Relaxed structures: LiCo6P4

The amount of Te in LiCo6P4 was varied, by putting it in place of one P atom (9-fold site) in cells of 33, 22 and 11 atoms. In each cell the atoms and the lattice relaxed.

LiCo6P4 (P-6m2), relaxed in PBEsol (GPAW):
{"group": "P-6m2", "cell": {"a": 6.479, "c": 3.307}, "sites": [["Co", "3j", 0.5359, 0.0718, 0], ["Co", "3k", 0.2004, 0.4007, 0.5], ["Li", "1a", 0, 0, 0], ["P", "1c", "1/3", "2/3", 0], ["P", "3k", 0.3675, 0.1837, 0.5]]}

LiCo6P4 (P-6m2), relaxed in SCAN (VASP):
{"group": "P-6m2", "cell": {"a": 6.446, "c": 3.302}, "sites": [["Co", "3j", 0.5355, 0.0709, 0], ["Co", "3k", 0.2007, 0.4014, 0.5], ["Li", "1a", 0, 0, 0], ["P", "1c", "1/3", "2/3", 0], ["P", "3k", 0.3664, 0.1832, 0.5]]}

LiCo6P4 (P-6m2), relaxed in WC (SIESTA):
{"group": "P-6m2", "cell": {"a": 6.494, "c": 3.297}, "sites": [["Co", "3j", 0.536, 0.0719, 0], ["Co", "3k", 0.2003, 0.4007, 0.5], ["Li", "1a", 0, 0, 0], ["P", "1c", "1/3", "2/3", 0], ["P", "3k", 0.3672, 0.1836, 0.5]]}

Te substituting for P (9-fold site) in LiCo6P4 (P-6m2), 12.5% Te, relaxed in r2SCAN (VASP):
{"group": "P-6m2", "cell": {"a": 6.638, "c": 6.644}, "sites": [["Co", "3j", 0.2081, 0.4162, 0], ["Co", "3k", 0.2074, 0.4148, 0.5], ["Co", "6n", 0.2798, 0.1399, 0.2752], ["Li", "1e", "2/3", "1/3", 0], ["Li", "1f", "2/3", "1/3", 0.5], ["P", "1b", 0, 0, 0.5], ["P", "6n", 0.0322, 0.5161, 0.2533], ["Te", "1a", 0, 0, 0]]}

Te substituting for P (9-fold site) in LiCo6P4 (P-6m2), 12.5% Te, relaxed in PBEsol (GPAW):
{"group": "P-6m2", "cell": {"a": 6.645, "c": 6.607}, "sites": [["Co", "3j", 0.2075, 0.415, 0], ["Co", "3k", 0.2071, 0.4141, 0.5], ["Co", "6n", 0.2806, 0.1403, 0.2744], ["Li", "1e", "2/3", "1/3", 0], ["Li", "1f", "2/3", "1/3", 0.5], ["P", "1b", 0, 0, 0.5], ["P", "6n", 0.0354, 0.5177, 0.253], ["Te", "1a", 0, 0, 0]]}

Te substituting for P (9-fold site) in LiCo6P4 (P-6m2), 12.5% Te, relaxed in SCAN (VASP):
{"group": "P-6m2", "cell": {"a": 6.611, "c": 6.627}, "sites": [["Co", "3j", 0.2079, 0.4158, 0], ["Co", "3k", 0.2074, 0.4148, 0.5], ["Co", "6n", 0.2791, 0.1395, 0.2746], ["Li", "1e", "2/3", "1/3", 0], ["Li", "1f", "2/3", "1/3", 0.5], ["P", "1b", 0, 0, 0.5], ["P", "6n", 0.0334, 0.5167, 0.2531], ["Te", "1a", 0, 0, 0]]}

Te substituting for P (9-fold site) in LiCo6P4 (P-6m2), 12.5% Te, relaxed in WC (SIESTA):
{"group": "P-6m2", "cell": {"a": 6.669, "c": 6.599}, "sites": [["Co", "3j", 0.2086, 0.4172, 0], ["Co", "3k", 0.2071, 0.4141, 0.5], ["Co", "6n", 0.2823, 0.1411, 0.2769], ["Li", "1e", "2/3", "1/3", 0], ["Li", "1f", "2/3", "1/3", 0.5], ["P", "1b", 0, 0, 0.5], ["P", "6n", 0.0355, 0.5177, 0.2537], ["Te", "1a", 0, 0, 0]]}

Te substituting for P (9-fold site) in LiCo6P4 (P-6m2), 25% Te, relaxed in r2SCAN (VASP) (doubtful):
{"group": "P-6m2", "cell": {"a": 6.803, "c": 3.317}, "sites": [["Co", "3j", 0.0842, 0.5421, 0], ["Co", "3k", 0.3596, 0.1798, 0.5], ["Li", "1a", 0, 0, 0], ["P", "3k", 0.1864, 0.3728, 0.5], ["Te", "1e", "2/3", "1/3", 0]]}

Te substituting for P (9-fold site) in LiCo6P4 (P-6m2), 25% Te, relaxed in PBEsol (GPAW):
{"group": "P-6m2", "cell": {"a": 6.821, "c": 3.264}, "sites": [["Co", "3j", 0.0824, 0.5412, 0], ["Co", "3k", 0.356, 0.178, 0.5], ["Li", "1a", 0, 0, 0], ["P", "3k", 0.1883, 0.3766, 0.5], ["Te", "1e", "2/3", "1/3", 0]]}

Te substituting for P (9-fold site) in LiCo6P4 (P-6m2), 25% Te, relaxed in SCAN (VASP):
{"group": "P-6m2", "cell": {"a": 6.766, "c": 3.312}, "sites": [["Co", "3j", 0.0836, 0.5418, 0], ["Co", "3k", 0.3626, 0.1813, 0.5], ["Li", "1a", 0, 0, 0], ["P", "3k", 0.1867, 0.3734, 0.5], ["Te", "1e", "2/3", "1/3", 0]]}

Te substituting for P (9-fold site) in LiCo6P4 (P-6m2), 25% Te, relaxed in WC (SIESTA):
{"group": "P-6m2", "cell": {"a": 6.869, "c": 3.238}, "sites": [["Co", "3j", 0.0841, 0.542, 0], ["Co", "3k", 0.3532, 0.1766, 0.5], ["Li", "1a", 0, 0, 0], ["P", "3k", 0.1878, 0.3756, 0.5], ["Te", "1e", "2/3", "1/3", 0]]}
